Relaxed structures: In2O3

Films of In2O3 with (010) faces were cut to different thicknesses. Each has the bulk's composition, and bare surfaces. The in-plane lattice was held at the bulk's, and all atoms relaxed.

The (010) surface of In2O3 (Pbcn), 5.5 Å film, relaxed in PBEsol (VASP):
20
Lattice="5.6152 0 0 0 7.9768 0 0 0 18.0653" pbc="T T F"
O 4.211 3.988 6.636
O 4.999 1.14 6.969
O 3.423 6.837 6.969
In 3.04 0.895 7.683
In 5.606 3.015 7.707
In 2.817 4.962 7.707
In 5.383 7.082 7.683
O 2.073 2.772 8.223
O 0.735 5.205 8.223
O 1.404 0 8.667
O 4.211 0 9.399
O 4.881 2.772 9.842
O 3.542 5.205 9.842
In 0.232 0.895 10.382
In 2.798 3.015 10.358
In 0.01 4.962 10.358
In 2.575 7.082 10.382
O 2.192 1.14 11.096
O 0.616 6.837 11.096
O 1.404 3.988 11.429

The (010) surface of In2O3 (Pbcn), 8.3 Å film, relaxed in PBEsol (VASP):
30
Lattice="5.6152 0 0 0 7.9768 0 0 0 20.8294" pbc="T T F"
O 4.211 3.988 6.535
O 5.012 1.113 6.975
O 3.411 6.864 6.975
In 0.01 3.023 7.611
In 2.798 4.954 7.611
In 3.026 0.874 7.726
In 5.397 7.103 7.726
O 2.11 2.77 8.229
O 0.698 5.207 8.229
O 1.404 0 8.822
O 4.211 0 9.433
O 4.988 2.782 9.666
O 3.435 5.195 9.666
In 2.959 3.058 10.354
In 5.464 4.919 10.354
In 0.151 0.931 10.475
In 2.657 7.046 10.475
O 2.18 1.207 11.163
O 0.627 6.77 11.163
O 1.404 3.988 11.397
O 4.211 3.988 12.007
O 4.917 1.219 12.6
O 3.505 6.758 12.6
In 0.218 3.115 13.103
In 2.589 4.862 13.103
In 2.818 0.966 13.218
In 5.605 7.011 13.218
O 2.204 2.875 13.854
O 0.603 5.101 13.854
O 1.404 0 14.294

The (010) surface of In2O3 (Pbcn), 11.1 Å film, relaxed in PBEsol (VASP):
40
Lattice="5.6152 0 0 0 7.9768 0 0 0 23.5934" pbc="T T F"
O 4.211 3.988 6.521
O 5.024 1.115 6.97
O 3.399 6.862 6.97
In 0.008 3.032 7.608
In 2.8 4.945 7.608
In 3.037 0.885 7.724
In 5.386 7.092 7.724
O 2.106 2.77 8.242
O 0.702 5.207 8.242
O 1.404 0 8.814
O 4.211 0 9.403
O 4.99 2.813 9.666
O 3.432 5.164 9.666
In 0.175 0.946 10.424
In 2.942 3.087 10.389
In 5.48 4.889 10.389
In 2.633 7.031 10.424
O 2.22 1.222 11.167
O 0.588 6.755 11.167
O 1.404 3.988 11.533
O 4.211 3.988 12.06
O 5.027 1.222 12.427
O 3.396 6.755 12.427
In 2.983 0.946 13.17
In 0.135 3.087 13.205
In 2.673 4.889 13.205
In 5.44 7.031 13.17
O 2.183 2.813 13.927
O 0.625 5.164 13.927
O 1.404 0 14.191
O 4.211 0 14.78
O 4.913 2.77 15.351
O 3.51 5.207 15.351
In 0.23 0.885 15.87
In 2.578 7.092 15.87
In 2.816 3.032 15.985
In 5.607 4.945 15.985
O 2.216 1.115 16.623
O 0.591 6.862 16.623
O 1.404 3.988 17.072
